Relaxed structures: SnTiO2Se

In SnTiO2Se at 5 GPa, every Se atom was replaced by S or Te. Each began in the structure of SnTiO2Se, and the atoms and the lattice relaxed at 5 GPa within its symmetry.

SnTiO2S (Pmm2), at 5 GPa, relaxed in PBEsol (VASP):
{"group": "Pmm2", "cell": {"a": 3.801, "b": 4.8, "c": 3.944}, "sites": [["O", "1b", 0, 0.5, 0.4975], ["O", "1d", 0.5, 0.5, 0.9788], ["S", "1c", 0.5, 0, 0.4683], ["Sn", "1a", 0, 0, 0.9354], ["Ti", "1d", 0.5, 0.5, 0.4298]]}

SnTiO2Te (Pmm2), at 5 GPa, relaxed in PBEsol (VASP):
{"group": "Pmm2", "cell": {"a": 3.811, "b": 4.97, "c": 4.629}, "sites": [["O", "1b", 0, 0.5, 0.3789], ["O", "1d", 0.5, 0.5, 0.9538], ["Sn", "1a", 0, 0, 0.0823], ["Te", "1c", 0.5, 0, 0.5714], ["Ti", "1d", 0.5, 0.5, 0.3234]]}
